Relaxed structures: CoAsO4

In CoAsO4, a fraction x of the As atoms was replaced by P. Every composition used one cell of 12 atoms with 2 of these sites, and the atoms and the lattice relaxed.

CoAsO4 (C2/m), relaxed in vdW-DF3-opt1 (Quantum ESPRESSO):
{"group": "C2/m", "cell": {"a": 10.172, "b": 2.864, "c": 4.896, "beta": 118.33}, "sites": [["As", "2d", 0, 0.5, 0.5], ["Co", "2a", 0, 0, 0], ["O", "4i", 0.1039, 0.5, 0.272], ["O", "4i", 0.1112, 0, 0.7795]]}

CoAsO4 (C2/m), relaxed in LDA (CP2K):
{"group": "C2/m", "cell": {"a": 9.989, "b": 2.826, "c": 4.839, "beta": 118.37}, "sites": [["As", "2d", 0, 0.5, 0.5], ["Co", "2a", 0, 0, 0], ["O", "4i", 0.1041, 0.5, 0.2721], ["O", "4i", 0.1117, 0, 0.7791]]}

Co2AsPO8 (P-1), relaxed in rVV10 (our DFT code):
{"group": "P-1", "cell": {"a": 5.251, "b": 5.3, "c": 5.625, "alpha": 105.6, "beta": 105.02, "gamma": 115.58}, "sites": [["As", "1e", 0.5, 0.5, 0], ["Co", "1a", 0, 0, 0], ["Co", "1h", 0.5, 0.5, 0.5], ["O", "2i", 0.1999, 0.4175, 0.6552], ["O", "2i", 0.2309, 0.4392, 0.1637], ["O", "2i", 0.2526, 0.0494, 0.3494], ["O", "2i", 0.2658, 0.0463, 0.8103], ["P", "1b", 0, 0, 0.5]]}

Co2AsPO8 (P-1), relaxed in vdW-DF3-opt1 (Quantum ESPRESSO):
{"group": "P-1", "cell": {"a": 5.249, "b": 5.296, "c": 5.55, "alpha": 105.39, "beta": 104.81, "gamma": 116.5}, "sites": [["As", "1e", 0.5, 0.5, 0], ["Co", "1a", 0, 0, 0], ["Co", "1h", 0.5, 0.5, 0.5], ["O", "2i", 0.2011, 0.4163, 0.6536], ["O", "2i", 0.2298, 0.4371, 0.1654], ["O", "2i", 0.2526, 0.0516, 0.3484], ["O", "2i", 0.2629, 0.0461, 0.8101], ["P", "1b", 0, 0, 0.5]]}

Co2AsPO8 (P-1), relaxed in r2SCAN+rVV10 (our DFT code):
{"group": "P-1", "cell": {"a": 5.223, "b": 5.275, "c": 5.503, "alpha": 105.51, "beta": 104.8, "gamma": 116.77}, "sites": [["As", "1e", 0.5, 0.5, 0], ["Co", "1a", 0, 0, 0], ["Co", "1h", 0.5, 0.5, 0.5], ["O", "2i", 0.2035, 0.4171, 0.659], ["O", "2i", 0.2346, 0.4413, 0.161], ["O", "2i", 0.2503, 0.0509, 0.3498], ["O", "2i", 0.2672, 0.0523, 0.8116], ["P", "1b", 0, 0, 0.5]]}

Co2AsPO8 (P-1), relaxed in HSE06+D3(BJ) (our DFT code):
{"group": "P-1", "cell": {"a": 5.218, "b": 5.265, "c": 5.466, "alpha": 105.34, "beta": 104.82, "gamma": 117.16}, "sites": [["As", "1e", 0.5, 0.5, 0], ["Co", "1a", 0, 0, 0], ["Co", "1h", 0.5, 0.5, 0.5], ["O", "2i", 0.2051, 0.4161, 0.6598], ["O", "2i", 0.2366, 0.4416, 0.1597], ["O", "2i", 0.249, 0.0519, 0.3503], ["O", "2i", 0.267, 0.0547, 0.812], ["P", "1b", 0, 0, 0.5]]}

Co2AsPO8 (P-1), relaxed in LDA (CP2K):
{"group": "P-1", "cell": {"a": 5.16, "b": 5.206, "c": 5.487, "alpha": 105.53, "beta": 104.89, "gamma": 116.08}, "sites": [["As", "1e", 0.5, 0.5, 0], ["Co", "1a", 0, 0, 0], ["Co", "1h", 0.5, 0.5, 0.5], ["O", "2i", 0.2009, 0.4174, 0.6543], ["O", "2i", 0.23, 0.4379, 0.1652], ["O", "2i", 0.2534, 0.0514, 0.3479], ["O", "2i", 0.2637, 0.0458, 0.8103], ["P", "1b", 0, 0, 0.5]]}

CoPO4 (C2/m), relaxed in r2SCAN+D3(BJ) (our DFT code):
{"group": "C2/m", "cell": {"a": 10.071, "b": 2.673, "c": 4.704, "beta": 116.91}, "sites": [["Co", "2a", 0, 0, 0], ["O", "4i", 0.0992, 0.5, 0.2991], ["O", "4i", 0.1043, 0, 0.7487], ["P", "2d", 0, 0.5, 0.5]]}

CoPO4 (C2/m), relaxed in rVV10 (our DFT code):
{"group": "C2/m", "cell": {"a": 10.07, "b": 2.733, "c": 4.792, "beta": 117.64}, "sites": [["Co", "2a", 0, 0, 0], ["O", "4i", 0.1009, 0.5, 0.3002], ["O", "4i", 0.1072, 0, 0.7528], ["P", "2d", 0, 0.5, 0.5]]}

CoPO4 (C2/m), relaxed in vdW-DF3-opt1 (Quantum ESPRESSO):
{"group": "C2/m", "cell": {"a": 10.073, "b": 2.692, "c": 4.726, "beta": 117.07}, "sites": [["Co", "2a", 0, 0, 0], ["O", "4i", 0.1001, 0.5, 0.2973], ["O", "4i", 0.1055, 0, 0.7515], ["P", "2d", 0, 0.5, 0.5]]}

CoPO4 (C2/m), relaxed in r2SCAN+rVV10 (our DFT code):
{"group": "C2/m", "cell": {"a": 10.017, "b": 2.674, "c": 4.704, "beta": 117.11}, "sites": [["Co", "2a", 0, 0, 0], ["O", "4i", 0.1, 0.5, 0.2999], ["O", "4i", 0.1051, 0, 0.7498], ["P", "2d", 0, 0.5, 0.5]]}

CoPO4 (C2/m), relaxed in HSE06+D3(BJ) (our DFT code):
{"group": "C2/m", "cell": {"a": 10.009, "b": 2.655, "c": 4.673, "beta": 117.03}, "sites": [["Co", "2a", 0, 0, 0], ["O", "4i", 0.0993, 0.5, 0.2998], ["O", "4i", 0.104, 0, 0.7487], ["P", "2d", 0, 0.5, 0.5]]}
